Relaxed structures from a DFT study of interstitial B in ZrO2 (P21/c)

They can include metastable forms and reference structures, such as a clean host or a free molecule. Learned potentials proposed many of the starting structures, and made any amorphous part.

A periodic cell (BO96Zr48, charge +3), relaxed in r2SCAN:
145
Lattice="-4.2916 10.4506 -5.2504 -4.2916 -10.4506 -5.2504 -6.8758 0 10.5295" pbc="T T T"
Zr -7.851 0.186 -8.945
O -8.766 -1.337 -7.782
O -6.982 0.785 -7.055
O -6.944 -4.394 -7.032
Zr -10.386 -0.219 -6.75
Zr -8.115 -2.844 -6.351
Zr -8.105 2.394 -6.333
O -6.352 -1.788 -6.161
O -6.359 3.457 -6.094
O -4.547 -3.964 -5.368
O -4.516 1.27 -5.389
O -4.462 -9.17 -5.325
O -9.699 1.259 -5.329
O -4.519 6.495 -5.349
O -9.196 -1.272 -5.161
O -7.375 -3.465 -4.43
O -7.363 1.754 -4.423
O -7.371 6.979 -4.421
Zr -5.644 -7.597 -4.154
Zr -10.75 -2.414 -4.167
Zr -5.654 8.043 -4.154
Zr -5.635 -2.407 -4.146
Zr -5.625 2.835 -4.143
Zr -8.545 -5.018 -3.725
Zr -3.44 -4.985 -3.725
Zr -8.535 0.204 -3.728
Zr -3.38 0.218 -3.713
Zr -8.533 5.432 -3.734
Zr -3.372 5.453 -3.711
O -6.802 -6.083 -3.451
O -11.97 -0.88 -3.481
O -6.789 -0.851 -3.488
O -6.789 4.37 -3.462
O -5.001 -9.096 -2.726
O -10.121 -3.899 -2.728
O -4.981 -3.871 -2.737
O -4.955 1.352 -2.741
O -4.964 6.579 -2.727
O -9.623 -1.367 -2.551
O -10.129 1.341 -2.645
O -4.481 -6.574 -2.51
O -4.477 -1.343 -2.514
O -9.623 3.888 -2.525
O -4.468 3.894 -2.512
O -7.796 -4.387 -1.801
O -2.657 -4.36 -1.787
O -12.962 0.854 -1.796
O -7.785 0.856 -1.811
O -2.633 0.863 -1.794
O -7.8 6.072 -1.792
Zr -11.237 -0.302 -1.6
Zr -6.059 -5.457 -1.51
Zr -6.041 -0.219 -1.532
Zr -6.04 5.031 -1.538
Zr -8.886 2.442 -1.156
Zr -8.937 -2.835 -1.113
Zr -3.826 -2.821 -1.101
Zr -3.827 2.394 -1.1
Zr -8.977 7.619 -1.101
O -12.349 -1.829 -0.862
O -7.207 3.441 -0.866
O -7.242 -6.984 -0.808
O -7.211 -1.758 -0.841
O -2.075 -1.755 -0.828
O -2.071 3.465 -0.831
O -7.235 8.684 -0.83
O -10.548 -3.956 -0.095
O -5.393 -3.967 -0.107
O -5.417 1.265 -0.105
O -10.547 6.494 -0.093
O -5.396 6.485 -0.109
O -10.06 -6.485 0.119
O -4.912 -6.511 0.114
O -10.008 -1.309 0.09
O -4.904 -1.27 0.118
O -11.036 0.989 0.144
O -4.942 3.945 0.12
O -10.031 3.965 0.095
O -8.239 -8.707 0.839
O -8.208 -3.489 0.817
O -3.078 1.749 0.823
O -8.389 1.751 0.769
O -8.212 6.979 0.832
O -13.398 -3.365 0.92
O -13.214 1.639 0.911
Zr -6.494 -7.639 1.112
Zr -11.576 -2.477 1.066
Zr -6.464 -2.416 1.089
Zr -6.498 2.811 1.109
Zr -11.603 3.105 1.121
B -12.08 0.734 1.183
Zr -9.381 -5.011 1.535
O -12.627 -0.553 1.526
Zr -4.261 0.216 1.527
Zr -9.358 0.126 1.55
Zr -9.358 5.491 1.556
O -7.664 -6.104 1.822
O -7.661 -0.872 1.807
O -2.505 -0.849 1.805
O -7.674 4.333 1.806
O -12.839 4.426 1.842
O -11.27 1.281 2.38
O -10.962 -3.895 2.526
O -5.82 -3.883 2.513
O -5.877 1.337 2.513
O -10.976 6.566 2.542
O -5.35 3.862 2.732
O -10.474 -6.588 2.76
O -10.572 -1.348 2.752
O -5.363 -1.345 2.751
O -10.49 3.873 2.765
O -10.495 9.1 2.76
O -8.77 0.853 3.435
O -8.637 -4.341 3.451
O -3.535 0.853 3.461
O -8.66 6.069 3.49
Zr -12.069 -5.449 3.749
Zr -6.9 -5.403 3.7
Zr -6.899 5.006 3.728
Zr -6.923 -0.222 3.753
Zr -12.087 5.041 3.791
Zr -12.08 -0.217 3.853
Zr -9.826 -8.049 4.134
Zr -9.839 -2.841 4.174
Zr -9.793 2.45 4.234
Zr -4.692 2.395 4.162
Zr -9.844 7.627 4.169
O -8.127 -1.725 4.444
O -8.109 -6.925 4.478
O -8.084 3.471 4.451
O -6.284 1.268 5.152
O -10.9 -6.507 5.394
O -10.938 -1.267 5.403
O -5.794 -1.269 5.37
O -10.922 3.968 5.398
O -10.933 9.188 5.391
O -9.104 -3.474 6.095
O -9.086 1.776 6.112
Zr -7.363 -2.403 6.37
Zr -7.329 2.841 6.384
Zr -5.133 0.217 6.777
O -8.522 -0.857 7.081
O -8.498 4.396 7.055
O -6.697 1.352 7.794
Zr -7.782 -0.221 8.995

A periodic cell (BO96Zr48, charge +3), relaxed in r2SCAN:
145
Lattice="-4.2916 10.4506 -5.2504 -4.2916 -10.4506 -5.2504 -6.8758 0 10.5295" pbc="T T T"
Zr -7.685 0.224 -8.98
O -8.922 -1.344 -7.803
O -6.961 0.845 -7.056
O -6.949 -4.403 -7.009
Zr -10.295 -0.14 -6.698
Zr -8.124 -2.831 -6.349
Zr -8.075 2.419 -6.337
O -6.388 -1.758 -6.094
O -6.337 3.465 -6.064
O -4.53 -3.962 -5.379
O -4.533 1.25 -5.351
O -4.549 6.508 -5.362
O -4.504 -9.18 -5.347
O -9.659 1.281 -5.332
O -9.189 -1.245 -5.135
O -7.398 -3.439 -4.414
O -7.329 1.756 -4.407
O -7.367 6.994 -4.43
Zr -10.756 -2.4 -4.154
Zr -5.638 -2.424 -4.189
Zr -5.584 7.955 -4.166
Zr -5.639 -7.627 -4.123
Zr -5.591 2.823 -4.13
Zr -3.373 -5.041 -3.76
Zr -3.408 0.115 -3.78
Zr -8.543 -4.996 -3.706
Zr -8.519 0.231 -3.702
Zr -8.526 5.435 -3.704
Zr -3.363 5.424 -3.71
O -6.765 -6.018 -3.478
O -11.908 -0.846 -3.468
O -6.769 -0.839 -3.456
O -6.787 4.363 -3.448
O -4.981 -3.942 -2.766
O -4.989 -9.107 -2.722
O -10.107 -3.851 -2.715
O -4.805 1.316 -2.68
O -10.095 1.356 -2.714
O -4.946 6.559 -2.734
O -4.469 -1.431 -2.6
O -4.471 -6.588 -2.514
O -9.586 -1.334 -2.491
O -9.622 3.892 -2.493
O -4.484 3.863 -2.488
O -2.63 -4.397 -1.811
O -7.786 -4.348 -1.772
O -12.946 0.849 -1.786
O -7.754 0.877 -1.786
O -7.79 6.091 -1.799
Zr -6.021 -0.187 -1.577
Zr -6.072 -5.468 -1.528
Zr -11.188 -0.213 -1.509
Zr -6.063 5.007 -1.518
Zr -3.892 -2.985 -1.196
O -2.778 0.467 -1.16
Zr -8.949 -2.809 -1.088
Zr -8.973 2.401 -1.076
Zr -8.95 7.641 -1.103
Zr -3.855 2.45 -0.995
O -2.159 -1.758 -0.875
O -2.042 3.335 -0.887
O -7.19 8.708 -0.922
O -7.22 -6.998 -0.829
O -12.363 -1.755 -0.811
O -7.061 -1.756 -0.763
O -7.244 3.491 -0.798
B -2.962 -0.691 -0.255
O -10.507 -3.951 -0.097
O -5.4 -3.94 -0.103
O -4.44 -1.078 -0.088
O -10.546 1.264 -0.091
O -10.545 6.512 -0.091
O -5.396 6.496 -0.106
O -5.47 1.269 -0.038
O -10.055 -6.501 0.133
O -4.903 -6.483 0.121
O -10.033 -1.264 0.126
O -10.053 3.968 0.135
O -4.917 3.967 0.113
O -8.2 -8.693 0.838
O -8.21 7.001 0.815
O -13.378 -3.482 0.851
O -8.235 -3.442 0.885
O -13.368 1.746 0.861
O -8.248 1.772 0.87
O -3.221 1.972 1.002
Zr -6.469 -7.601 1.133
Zr -11.627 -2.398 1.118
Zr -11.615 2.823 1.131
Zr -6.531 2.866 1.131
Zr -6.547 -2.437 1.155
O -2.474 -0.622 1.158
Zr -9.399 5.462 1.533
Zr -9.413 -5.03 1.557
Zr -9.407 0.219 1.556
Zr -4.362 0.363 1.62
O -7.652 -6.074 1.811
O -12.848 -0.883 1.819
O -7.655 -0.848 1.834
O -12.803 4.352 1.826
O -7.661 4.4 1.828
O -10.986 -3.902 2.534
O -5.819 -3.873 2.537
O -10.981 1.338 2.549
O -10.973 6.569 2.538
O -5.883 1.407 2.606
O -10.504 -1.359 2.74
O -5.312 -1.315 2.668
O -10.444 9.086 2.732
O -10.483 -6.588 2.756
O -10.475 3.868 2.77
O -5.331 3.91 2.758
O -8.653 -4.371 3.475
O -8.675 0.843 3.521
O -3.498 0.821 3.458
O -8.644 6.082 3.47
Zr -12.079 -0.219 3.728
Zr -12.038 4.987 3.742
Zr -12.069 -5.459 3.752
Zr -6.903 -5.435 3.754
Zr -6.935 -0.211 3.769
Zr -6.906 5.013 3.755
Zr -9.794 -8.04 4.191
Zr -9.833 -2.846 4.156
Zr -9.833 2.391 4.201
Zr -4.69 2.427 4.199
Zr -9.792 7.603 4.168
O -8.078 -6.973 4.453
O -8.103 -1.748 4.463
O -8.09 3.458 4.471
O -6.252 1.265 5.197
O -10.926 -1.269 5.345
O -5.757 -1.263 5.349
O -10.937 9.166 5.336
O -10.939 -6.496 5.38
O -10.909 3.962 5.403
O -9.095 -3.462 6.112
O -9.113 1.741 6.222
Zr -7.345 -2.402 6.361
Zr -7.357 2.818 6.383
Zr -5.064 0.216 6.772
O -8.501 -0.808 7.133
O -8.505 4.376 7.08
O -6.688 1.326 7.818
Zr -7.589 -0.183 8.978

A periodic cell (BO48Zr24, charge +3), relaxed in r2SCAN:
73
Lattice="6.0144 -5.2253 -5.2696 6.0144 5.2253 -5.2696 3.4302 0 10.5104" pbc="T T T"
O 8.505 0.735 -6.981
Zr 10.345 -0.141 -6.86
O 9.266 -2.083 -6.448
Zr 7.336 2.363 -6.353
O 10.959 1.245 -5.376
O 6.254 -1.297 -5.164
O 11.327 -1.303 -5.172
O 6.288 3.966 -5.213
O 8.081 -3.417 -4.481
O 8.094 1.762 -4.426
Zr 9.886 -2.5 -4.102
Zr 9.849 2.789 -4.133
Zr 7.035 0.145 -3.789
Zr 12.063 0.198 -3.742
O 8.715 -0.856 -3.597
O 5.353 -3.884 -2.724
O 10.471 1.316 -2.739
O 5.897 3.897 -2.563
O 10.94 -1.355 -2.508
O 5.856 -1.345 -2.537
O 4.8 1.636 -2.45
O 7.485 0.837 -1.877
O 7.701 -4.372 -1.842
O 12.819 0.863 -1.839
O 2.63 0.968 -1.752
B 3.611 1.96 -1.783
Zr 14.552 -0.234 -1.592
Zr 9.401 -0.206 -1.525
Zr 4.349 -0.436 -1.45
Zr 6.552 -2.873 -1.09
Zr 6.524 2.441 -1.038
O 3.088 -1.819 -0.831
O 8.242 -1.738 -0.845
O 8.242 3.458 -0.828
O 10.03 1.248 -0.118
O 4.872 1.182 -0.049
O 5.443 -1.343 0.132
O 10.544 -1.268 0.108
O 7.274 -3.52 0.807
O 7.221 1.749 0.832
O 12.33 1.776 0.86
Zr 8.981 -2.405 1.094
Zr 8.995 2.815 1.113
Zr 0.948 0.2 1.525
Zr 11.196 0.188 1.531
Zr 6.077 0.177 1.552
O 12.995 -0.787 1.724
O 2.69 -0.85 1.773
O 7.804 -0.877 1.816
O 7.786 4.336 1.786
O 9.695 -3.907 2.539
O 4.491 1.332 2.554
O 9.634 1.339 2.554
O 10.102 -1.359 2.742
O 10.153 3.88 2.712
O 4.978 -1.372 2.751
O 6.792 0.851 3.47
Zr 3.41 -0.236 3.732
Zr 8.51 -0.199 3.737
Zr 5.625 -2.85 4.161
Zr 10.554 -2.805 4.192
Zr 5.604 2.39 4.178
O 7.356 3.475 4.392
O 7.368 -1.77 4.451
O 9.15 -3.98 5.152
O 4.045 1.248 5.16
O 9.195 1.251 5.239
O 4.545 -1.275 5.365
O 6.358 1.771 6.1
Zr 8.111 2.921 6.246
Zr 8.053 -2.407 6.37
Zr 5.196 0.176 6.73
O 6.944 -0.855 7.116

A periodic cell (BO96Zr48, charge -1), relaxed in r2SCAN:
145
Lattice="-4.2916 10.4506 -5.2504 -4.2916 -10.4506 -5.2504 -6.8758 0 10.5295" pbc="T T T"
Zr -7.928 0.187 -8.964
O -8.838 -1.383 -7.747
O -6.955 -4.396 -7.044
O -7.039 0.79 -7.009
Zr -10.395 -0.22 -6.745
Zr -8.123 -2.846 -6.353
Zr -8.146 2.383 -6.339
O -6.358 -1.776 -6.176
O -6.389 3.459 -6.08
O -4.54 -3.969 -5.379
O -4.553 1.265 -5.374
O -4.544 6.463 -5.357
O -4.667 -9.159 -5.327
O -9.707 1.25 -5.345
O -9.232 -1.277 -5.12
O -7.369 -3.459 -4.442
O -7.383 1.752 -4.419
O -7.408 6.941 -4.439
Zr -5.626 -2.398 -4.171
Zr -5.689 8.008 -4.154
Zr -5.646 -7.594 -4.138
Zr -10.817 -2.346 -4.083
Zr -5.653 2.833 -4.146
Zr -8.567 -4.974 -3.717
Zr -3.375 -5.03 -3.73
Zr -8.573 0.205 -3.706
Zr -3.399 0.214 -3.724
Zr -8.586 5.421 -3.71
Zr -3.393 5.44 -3.725
O -6.805 -0.873 -3.471
O -6.832 -6.058 -3.449
O -12.035 -0.876 -3.375
O -6.834 4.353 -3.434
O -4.975 -3.874 -2.755
O -4.97 1.346 -2.75
O -5.099 -9.059 -2.682
O -10.155 -3.861 -2.71
O -10.08 1.371 -2.742
O -4.98 6.553 -2.737
O -4.496 -6.554 -2.5
O -9.655 -1.314 -2.485
O -4.491 -1.349 -2.525
O -9.655 3.899 -2.494
O -4.496 3.884 -2.519
O -12.765 1.267 -2.179
O -2.656 -4.377 -1.798
O -7.816 -4.314 -1.807
O -7.753 0.88 -1.817
O -2.66 0.854 -1.8
O -7.8 6.111 -1.8
Zr -6.093 -5.434 -1.526
Zr -6.059 -0.226 -1.532
Zr -6.052 5.028 -1.515
Zr -11.39 -0.051 -1.417
Zr -9.021 -2.779 -1.095
Zr -3.85 -2.847 -1.117
Zr -8.913 2.415 -1.128
Zr -3.828 2.396 -1.103
Zr -8.999 7.61 -1.083
O -7.269 -6.941 -0.827
O -12.36 -1.835 -0.842
O -2.139 -1.768 -0.839
O -7.261 -1.734 -0.81
O -7.206 3.509 -0.797
O -2.098 3.482 -0.831
O -7.295 8.737 -0.77
O -12.409 3.473 -0.711
O -5.431 -3.969 -0.11
O -10.582 -3.942 -0.076
O -10.345 1.348 -0.119
O -5.4 1.265 -0.123
O -5.419 6.508 -0.096
O -10.074 -6.493 0.134
O -4.952 -6.514 0.133
O -4.932 -1.283 0.107
O -10.03 3.999 0.125
O -4.895 3.978 0.114
O -10.069 -1.248 0.166
B -12.855 0.503 0.48
O -8.172 -8.793 0.637
O -8.244 -3.494 0.838
O -3.107 1.768 0.824
O -13.43 -3.379 0.925
O -8.152 1.746 0.852
O -8.248 6.976 0.852
Zr -6.525 -7.65 1.112
Zr -11.627 -2.403 1.086
Zr -6.506 -2.411 1.105
O -13.406 1.81 1.114
Zr -11.569 2.822 1.122
Zr -6.474 2.851 1.116
Zr -9.38 0.234 1.524
Zr -4.261 0.218 1.505
Zr -9.416 -5.024 1.555
O -12.765 -0.54 1.587
Zr -9.414 5.454 1.553
O -7.682 -0.885 1.826
O -2.528 -0.874 1.795
O -12.791 4.385 1.832
O -7.674 4.373 1.835
O -7.711 -6.148 1.855
O -10.988 -3.895 2.526
O -5.857 -3.893 2.527
O -10.961 1.34 2.548
O -5.837 1.345 2.514
O -10.993 6.581 2.541
O -10.598 -1.351 2.75
O -5.356 -1.358 2.739
O -5.353 3.908 2.741
O -10.514 -6.634 2.775
O -10.483 3.87 2.765
O -10.489 9.113 2.769
O -3.523 0.86 3.399
O -8.678 -4.372 3.479
O -8.658 0.855 3.472
O -8.7 6.055 3.52
Zr -6.929 -0.231 3.736
Zr -12.083 4.991 3.748
Zr -12.059 -5.474 3.753
Zr -6.945 -5.47 3.769
Zr -12.107 -0.158 3.754
Zr -6.939 5.01 3.753
Zr -4.692 2.391 4.117
Zr -9.867 -2.827 4.161
Zr -9.827 2.394 4.181
Zr -9.85 7.638 4.182
Zr -9.799 -8.197 4.252
O -8.133 -1.743 4.442
O -8.093 3.462 4.459
O -6.278 1.279 5.148
O -6.287 -3.948 5.155
O -10.928 -6.509 5.401
O -10.947 -1.257 5.379
O -5.81 -1.269 5.359
O -10.934 3.94 5.392
O -11.046 9.118 5.389
O -9.11 -3.465 6.095
O -9.095 1.744 6.109
Zr -7.367 -2.397 6.373
Zr -7.343 2.82 6.395
Zr -5.124 0.251 6.739
O -8.543 -0.875 7.085
O -8.522 4.375 7.054
O -6.694 1.284 7.81
Zr -7.792 -0.235 9.012

A periodic cell (BO48Zr24, charge -1), relaxed in r2SCAN:
73
Lattice="6.0144 -5.2253 -5.2696 6.0144 5.2253 -5.2696 3.4302 0 10.5104" pbc="T T T"
O 8.563 0.865 -7.063
Zr 10.283 -0.237 -6.773
Zr 7.355 -2.845 -6.362
Zr 7.363 2.369 -6.345
O 9.068 -1.754 -6.078
O 10.895 1.262 -5.391
O 6.271 -1.282 -5.122
O 11.38 -1.297 -5.148
O 6.264 3.943 -5.114
O 8.11 -3.511 -4.458
O 8.099 1.737 -4.419
Zr 9.834 -2.418 -4.143
Zr 9.827 2.878 -4.113
Zr 12.026 0.24 -3.771
Zr 6.929 0.199 -3.721
O 8.654 -0.886 -3.454
O 5.33 -3.894 -2.74
O 5.337 1.324 -2.729
O 10.45 1.378 -2.73
O 5.806 -1.353 -2.497
O 10.969 -1.336 -2.514
O 5.847 3.863 -2.482
O 12.844 0.794 -1.852
O 7.668 -4.273 -1.826
O 7.636 0.787 -1.793
O 2.476 0.86 -1.83
Zr 4.217 -0.218 -1.53
Zr 9.413 -0.239 -1.522
Zr 14.586 -0.233 -1.465
Zr 6.464 -2.801 -1.058
Zr 6.487 2.348 -1.087
O 8.315 3.263 -0.912
O 8.242 -1.768 -0.823
O 3.033 -1.719 -0.777
O 10.122 1.213 -0.12
O 4.888 1.271 -0.106
O 10.56 -1.279 0.118
O 5.341 -1.218 0.105
B 8.157 4.872 0.746
O 7.244 1.729 0.814
O 12.438 1.679 0.776
O 7.033 -3.148 0.973
Zr 9.106 2.74 1.021
Zr 8.918 -2.388 1.115
Zr 6.048 0.225 1.55
Zr 11.245 0.179 1.519
Zr 0.912 0.218 1.575
O 12.961 -0.907 1.821
O 7.864 -0.757 1.788
O 7.667 4.163 1.833
O 2.613 -0.877 1.891
O 9.548 -3.933 2.494
O 9.702 1.312 2.53
O 4.49 1.353 2.542
O 10.129 -1.388 2.741
O 4.987 -1.326 2.74
O 10.096 3.868 2.748
O 6.826 0.862 3.47
Zr 8.56 -0.218 3.724
Zr 3.311 -0.211 3.9
Zr 5.669 -2.84 4.096
Zr 5.64 2.391 4.162
O 7.443 -1.81 4.382
O 7.375 3.478 4.465
O 9.213 1.257 5.147
O 9.218 -3.985 5.151
O 4.117 1.328 5.158
O 4.773 -1.37 5.33
O 6.399 1.703 6.088
Zr 8.101 -2.404 6.362
Zr 8.109 2.795 6.376
Zr 5.12 0.169 6.756
O 6.907 -0.912 7.076

A periodic cell (BO96Zr48, charge -1), relaxed in r2SCAN:
145
Lattice="-4.2916 10.4506 -5.2504 -4.2916 -10.4506 -5.2504 -6.8758 0 10.5295" pbc="T T T"
Zr -7.685 0.217 -8.98
O -8.755 -1.336 -7.76
O -6.913 -4.353 -7.06
O -6.925 0.878 -7.055
Zr -10.329 -0.219 -6.758
Zr -8.1 -2.831 -6.35
Zr -8.113 2.403 -6.341
O -6.365 -1.737 -6.073
O -6.391 3.499 -6.045
O -4.526 -9.197 -5.363
O -4.528 -3.955 -5.372
O -9.691 1.283 -5.355
O -4.537 1.276 -5.37
O -4.529 6.49 -5.357
O -9.204 -1.248 -5.134
O -7.347 -3.502 -4.425
O -7.368 1.747 -4.412
O -7.351 6.963 -4.445
Zr -5.635 -2.409 -4.155
Zr -5.632 -7.615 -4.148
Zr -10.842 -2.378 -4.132
Zr -5.645 2.866 -4.109
Zr -5.612 8.037 -4.141
Zr -8.61 -5.04 -3.755
Zr -3.39 -4.999 -3.731
Zr -8.547 0.21 -3.724
Zr -3.393 0.217 -3.737
Zr -3.416 5.441 -3.705
Zr -8.538 5.456 -3.712
O -6.805 -0.875 -3.454
O -11.898 -0.734 -3.461
O -6.821 -6.105 -3.443
O -6.835 4.365 -3.394
O -4.958 -9.103 -2.734
O -10.204 -3.916 -2.743
O -4.969 -3.882 -2.739
O -4.967 1.336 -2.746
O -10.111 1.355 -2.722
O -4.967 6.577 -2.716
O -4.485 -6.567 -2.505
O -9.649 -1.375 -2.507
O -4.481 -1.351 -2.513
O -9.628 3.883 -2.493
O -4.488 3.887 -2.511
O -7.832 -4.369 -1.818
O -2.646 -4.36 -1.809
O -7.824 0.788 -1.79
O -2.618 0.845 -1.829
O -12.955 0.867 -1.768
O -7.8 6.18 -1.822
Zr -6.071 -5.44 -1.537
Zr -11.209 -0.208 -1.51
Zr -6.061 -0.243 -1.529
Zr -6.138 5.022 -1.372
Zr -8.977 -2.837 -1.103
Zr -3.818 -2.836 -1.099
Zr -8.972 2.363 -1.094
Zr -3.79 2.393 -1.141
Zr -8.992 7.658 -1.065
O -7.142 3.26 -0.93
O -2.026 3.44 -0.854
O -7.246 -6.959 -0.812
O -12.372 -1.764 -0.835
O -7.235 -1.774 -0.822
O -2.079 -1.747 -0.818
O -7.23 8.705 -0.814
O -10.553 -3.963 -0.092
O -5.402 -3.96 -0.115
O -5.338 1.208 -0.123
O -10.557 1.261 -0.092
O -5.341 6.567 -0.1
O -10.068 -6.482 0.14
O -4.92 -6.487 0.119
O -10.064 -1.274 0.13
O -4.908 -1.294 0.124
O -10.094 3.938 0.122
O -4.688 3.874 0.074
O -8.237 -8.666 0.838
O -13.374 -3.486 0.828
O -8.229 -3.482 0.826
O -13.381 1.748 0.849
O -8.197 1.709 0.805
O -3.035 1.707 0.812
B -7.325 4.881 0.752
Zr -6.357 2.752 1.02
O -8.439 7.317 0.981
Zr -6.479 -7.611 1.111
Zr -11.649 -2.39 1.12
Zr -6.487 -2.403 1.115
Zr -11.649 2.836 1.125
Zr -9.395 0.227 1.533
Zr -4.215 0.19 1.533
Zr -9.46 5.476 1.508
Zr -9.398 -5 1.555
O -7.665 -6.09 1.82
O -12.818 -0.861 1.817
O -7.666 -0.872 1.814
O -2.498 -0.891 1.823
O -7.806 4.168 1.845
O -12.829 4.361 1.832
O -10.978 -3.871 2.527
O -5.846 -3.885 2.517
O -5.776 1.322 2.528
O -10.979 1.351 2.53
O -11.034 6.625 2.559
O -5.375 3.884 2.749
O -10.494 -6.563 2.761
O -10.5 -1.339 2.759
O -5.342 -1.347 2.753
O -10.526 3.89 2.77
O -10.475 9.134 2.754
O -8.657 6.053 3.444
O -8.659 -4.358 3.466
O -8.655 0.887 3.457
O -3.476 0.866 3.464
Zr -6.915 -5.448 3.743
Zr -6.922 -0.196 3.73
Zr -12.067 -5.443 3.752
Zr -12.065 -0.21 3.754
Zr -12.077 5.014 3.762
Zr -6.908 5.01 3.809
Zr -9.826 7.611 4.149
Zr -9.844 -8.052 4.177
Zr -9.83 -2.821 4.17
Zr -9.849 2.406 4.171
Zr -4.677 2.39 4.153
O -8.115 -6.969 4.447
O -8.108 -1.732 4.437
O -8.11 3.494 4.462
O -6.29 -3.954 5.134
O -6.265 1.305 5.145
O -10.917 -6.49 5.399
O -10.922 -1.265 5.387
O -5.822 -1.196 5.36
O -10.935 3.958 5.398
O -10.914 9.168 5.387
O -9.084 -3.47 6.094
O -9.088 1.747 6.091
Zr -7.347 -2.367 6.372
Zr -7.357 2.835 6.381
Zr -5.112 0.242 6.789
O -8.528 -0.868 7.074
O -8.533 4.365 7.077
O -6.689 1.357 7.783
Zr -7.771 -0.227 9.002

A periodic cell (BO48Zr24, atomic moments summing to 0.7 μB), relaxed in r2SCAN:
73
Lattice="6.0144 -5.2253 -5.2696 6.0144 5.2253 -5.2696 3.4302 0 10.5104" pbc="T T T"
O 8.524 0.965 -7.132
Zr 10.178 -0.201 -6.676
Zr 7.347 -2.85 -6.355
Zr 7.309 2.408 -6.379
O 9.206 -2.016 -6.254
O 11.03 1.355 -5.382
O 11.529 -1.307 -5.164
O 6.178 -1.319 -5.132
O 6.263 3.925 -5.132
B 8.908 0.106 -4.62
O 8.068 -3.418 -4.395
O 8.34 1.463 -4.421
Zr 9.872 -2.401 -4.24
Zr 12.041 0.215 -3.751
Zr 6.674 0.172 -3.67
O 8.572 -0.773 -3.51
O 5.35 -3.889 -2.736
O 5.209 1.37 -2.694
O 10.482 1.371 -2.726
O 5.768 -1.362 -2.485
O 10.896 -1.311 -2.54
O 5.845 3.878 -2.529
O 7.682 -4.375 -1.813
O 7.61 0.859 -1.824
O 12.805 0.858 -1.823
O 2.413 0.743 -1.742
Zr 4.193 -0.226 -1.478
Zr 9.377 -0.173 -1.48
Zr 14.535 -0.223 -1.542
Zr 6.516 -2.846 -1.12
Zr 6.467 2.421 -1.118
O 8.238 -1.734 -0.848
O 8.249 3.459 -0.842
O 3.042 -1.771 -0.747
O 4.906 1.257 -0.079
O 10.038 1.265 -0.104
O 10.542 -1.263 0.112
O 5.416 -1.235 0.125
O 7.269 -3.482 0.827
O 7.248 1.738 0.809
O 12.36 1.737 0.784
Zr 8.972 -2.404 1.108
Zr 3.914 -2.342 1.13
Zr 8.954 2.838 1.096
Zr 6.077 0.246 1.539
Zr 11.187 0.219 1.532
Zr 0.883 0.204 1.552
O 2.636 -0.901 1.811
O 7.808 -0.861 1.817
O 12.917 -0.834 1.815
O 7.773 4.347 1.815
O 9.621 -3.88 2.512
O 9.599 1.344 2.526
O 4.489 1.37 2.511
O 4.988 -1.32 2.749
O 10.101 3.857 2.738
O 10.128 -1.339 2.769
O 6.806 0.885 3.472
Zr 3.391 -0.219 3.739
Zr 8.529 -0.229 3.743
Zr 5.62 -2.832 4.158
Zr 5.598 2.411 4.159
O 7.334 -1.755 4.427
O 7.337 3.493 4.457
O 4.04 1.271 5.141
O 9.182 -3.995 5.153
O 9.223 1.276 5.174
O 4.532 -1.266 5.382
O 6.338 1.76 6.106
Zr 8.074 -2.45 6.369
Zr 8.062 2.883 6.403
Zr 5.189 0.21 6.789
O 6.924 -0.874 7.075

A periodic cell (BO48Zr24, charge +3), relaxed in HSE06:
73
Lattice="6.0144 -5.2253 -5.2696 6.0144 5.2253 -5.2696 3.4302 0 10.5104" pbc="T T T"
O 8.533 0.899 -7.096
Zr 10.242 -0.167 -6.793
Zr 7.341 2.4 -6.36
O 8.844 -1.628 -5.835
O 10.929 1.28 -5.399
O 11.381 -1.276 -5.194
O 6.214 3.938 -5.144
O 6.56 -1.329 -5.034
B 7.928 -1.714 -4.649
O 8.023 -3.177 -4.386
O 8.077 1.776 -4.435
Zr 9.833 2.832 -4.178
Zr 10.104 -2.5 -4.122
Zr 12.094 0.257 -3.762
Zr 6.826 0.389 -3.664
O 8.518 -0.969 -3.576
O 5.322 -3.896 -2.753
O 10.496 1.318 -2.774
O 5.318 1.41 -2.706
O 10.929 -1.356 -2.554
O 5.796 -1.32 -2.518
O 5.825 3.938 -2.531
O 7.677 -4.341 -1.864
O 7.701 0.905 -1.854
O 12.849 0.91 -1.885
O 2.52 0.88 -1.831
Zr 14.524 -0.266 -1.572
Zr 4.234 -0.258 -1.523
Zr 9.431 -0.191 -1.519
Zr 6.5 -2.821 -1.134
Zr 6.521 2.43 -1.106
O 8.221 -1.708 -0.86
O 3.05 -1.743 -0.815
O 8.225 3.498 -0.834
O 10.098 1.261 -0.15
O 4.902 1.277 -0.111
O 5.38 -1.273 0.096
O 10.539 -1.262 0.082
O 7.248 -3.49 0.75
O 7.221 1.741 0.78
O 12.433 1.698 0.774
Zr 8.964 -2.402 1.021
Zr 8.964 2.825 1.078
Zr 6.093 0.16 1.5
Zr 11.208 0.213 1.517
Zr 0.886 0.186 1.551
O 7.79 -0.887 1.785
O 2.661 -0.788 1.752
O 7.746 4.304 1.818
O 12.866 -0.961 1.923
O 9.615 -3.943 2.409
O 4.545 1.306 2.518
O 9.644 1.325 2.482
O 4.966 -1.367 2.734
O 10.078 -1.387 2.706
O 10.092 3.863 2.724
O 6.84 0.878 3.403
Zr 3.384 -0.218 3.708
Zr 8.521 -0.174 3.657
Zr 10.667 -2.967 3.919
Zr 5.663 -2.83 4.142
Zr 5.635 2.372 4.176
O 7.49 -1.738 4.479
O 7.303 3.523 4.484
O 9.268 -3.979 5.084
O 4.06 1.255 5.1
O 9.183 1.225 5.153
O 4.543 -1.294 5.356
O 6.372 1.705 6.046
Zr 8.086 -2.418 6.375
Zr 8.063 2.86 6.353
Zr 5.201 0.161 6.728
O 6.923 -0.904 7.076
